Relaxed structures: TiNb4TaC6

One point defect at a time was put into TiNb4TaC6: C vacancy (next to 5 Nb and 1 Ti); Nb vacancy (site 1 of 4); Nb vacancy (site 4 of 4). The perfect cell has 36 atoms. Its lattice was held, and the atoms relaxed.

TiNb4TaC6 (P1), relaxed in r2SCAN:
36
Lattice="-1.4493 3.1505 6.1357 -5.4178 1.5752 -6.1317 -6.8671 -4.7257 0.004" pbc="T T T"
Ti -7.948 0 -5.104
C -5.802 0 -4.606
Nb -10.443 -1.575 -4.08
C -8.303 -1.575 -3.608
Nb -6.172 -1.575 -3.087
Nb -6.172 1.575 -3.087
C -10.845 0 -2.533
C -3.977 1.575 -2.537
Nb -8.659 -3.151 -2.044
Nb -8.659 0 -2.044
C -6.492 0 -1.523
C -6.492 3.151 -1.523
Ta -11.186 -1.576 -1.002
Ta -4.319 0 -1.006
C -9.057 -1.576 -0.48
C -2.19 0 -0.484
C -9.057 1.575 -0.48
Nb -6.906 -1.575 0.012
Nb -0.039 0 0.008
Nb -6.906 1.576 0.012
C -4.673 -1.575 0.504
C -11.54 0 0.508
C -4.673 1.575 0.504
Ti -9.397 0 1.032
Ti -2.53 1.576 1.028
C -7.251 -3.151 1.53
C -7.251 0 1.53
Nb -5.025 0 2.051
Nb -5.025 3.15 2.051
C -9.753 -1.575 2.528
C -2.886 0 2.524
Nb -7.621 -1.575 3.049
C -5.427 1.575 3.599
Nb -3.241 1.575 4.088
C -7.941 0 4.613
Ta -5.769 0 5.13

A neutral C vacancy (next to 5 Nb and 1 Ti) in TiNb4TaC6 (P1), 36-atom cell, relaxed in r2SCAN:
35
Lattice="-1.4493 3.1505 6.1357 -5.4178 1.5752 -6.1317 -6.8671 -4.7257 0.004" pbc="T T T"
Ti -7.927 0.043 -5.122
C -5.807 0.018 -4.598
Nb -10.35 -1.577 -4.07
C -8.314 -1.58 -3.618
Nb -6.186 1.504 -2.971
C -10.851 -0.001 -2.542
C -3.984 1.582 -2.541
Nb -8.67 -3.182 -2.012
Nb -8.702 0.013 -2.046
C -6.494 -0.001 -1.523
C -6.488 3.154 -1.523
Ta -11.187 -1.557 -1.035
Ta -4.28 -0.014 -1.007
C -9.048 -1.585 -0.47
C -2.183 0.006 -0.465
C -9.056 1.579 -0.488
Nb -6.873 -1.505 -0.098
Nb -6.882 4.642 -0.05
Nb -6.893 1.585 0.043
C -4.676 -1.579 0.503
C -11.543 0.005 0.514
C -4.661 1.578 0.517
Ti -9.392 -0.047 1.036
Ti -2.646 1.581 1.012
C -7.248 -0.019 1.524
Nb -5.045 3.194 2.046
Nb -5.053 -0.04 2.065
C -9.747 -1.586 2.515
C -2.883 0.011 2.524
Nb -7.641 1.566 3.016
Nb -7.617 -1.49 3.124
C -5.42 1.571 3.595
Nb -3.229 1.594 4.055
C -7.943 -0.003 4.616
Ta -5.769 -0.009 5.159

A neutral Nb vacancy (site 1 of 4) in TiNb4TaC6 (P1), 36-atom cell, relaxed in r2SCAN:
35
Lattice="-1.4493 3.1505 6.1357 -5.4178 1.5752 -6.1317 -6.8671 -4.7257 0.004" pbc="T T T"
Ti -7.925 0.029 -5.155
Nb -10.476 -1.617 -4.112
C -8.301 -1.578 -3.593
Nb -6.12 1.568 -3.212
Nb -6.167 -1.574 -3.085
C -10.836 0.006 -2.532
C -3.98 1.572 -2.543
Nb -8.642 0.009 -2.053
Nb -8.666 -3.19 -1.977
C -6.491 3.122 -1.553
C -6.494 -3.122 -1.533
C -6.514 -0.003 -1.543
Ta -11.228 -1.544 -0.988
Ta -4.389 0.008 -1.036
C -9.046 -1.575 -0.475
C -2.246 -0.002 -0.518
C -9.048 1.577 -0.484
Nb -6.89 1.653 -0.032
Nb -6.898 -1.657 0.065
C -4.679 -1.57 0.507
C -11.48 -0.002 0.523
C -4.68 1.572 0.503
Ti -2.496 1.548 1.019
Ti -9.34 -0.012 1.063
C -7.241 0.002 1.541
C -7.243 3.115 1.536
C -7.251 -3.12 1.555
Nb -5.06 -0.001 2.048
Nb -5.045 3.179 1.993
C -9.75 -1.57 2.547
C -2.884 -0.002 2.519
Nb -7.633 -1.565 3.178
C -5.431 1.575 3.594
Nb -3.223 1.62 4.122
Ta -5.798 -0.026 5.173

A neutral Nb vacancy (site 4 of 4) in TiNb4TaC6 (P1), 36-atom cell, relaxed in r2SCAN:
35
Lattice="-1.4493 3.1505 6.1357 -5.4178 1.5752 -6.1317 -6.8671 -4.7257 0.004" pbc="T T T"
Nb -5.476 1.583 -5.994
Ti -7.933 0.034 -5.093
Nb -10.484 -1.603 -4.038
C -8.302 -1.579 -3.606
Nb -6.152 -1.497 -3.134
C -10.839 0.006 -2.534
C -3.925 1.575 -2.526
Nb -8.631 0.04 -2.1
Nb -8.604 -3.167 -2.007
C -6.486 -3.149 -1.508
C -6.501 -0.031 -1.518
C -6.502 3.18 -1.495
Ta -4.328 0.021 -1.062
Ta -11.208 -1.614 -1.025
C -9.046 -1.577 -0.485
C -2.18 0.004 -0.477
C -9.05 1.568 -0.494
Nb -6.862 1.568 -0.109
Nb -6.904 -1.579 0.013
C -4.683 -1.573 0.501
C -11.545 0.006 0.514
C -4.674 1.571 0.504
Ti -9.379 0 1.025
Ti -2.532 1.553 1.078
C -7.237 -3.116 1.529
C -7.264 -0.003 1.519
C -7.242 3.12 1.505
Nb -5.103 0.018 2.003
Nb -5.081 3.185 2.063
C -9.751 -1.575 2.539
C -2.956 0.003 2.529
Nb -7.607 -1.651 3.106
C -5.425 1.57 3.595
Nb -3.198 1.537 4.072
Ta -5.79 -0.004 5.138
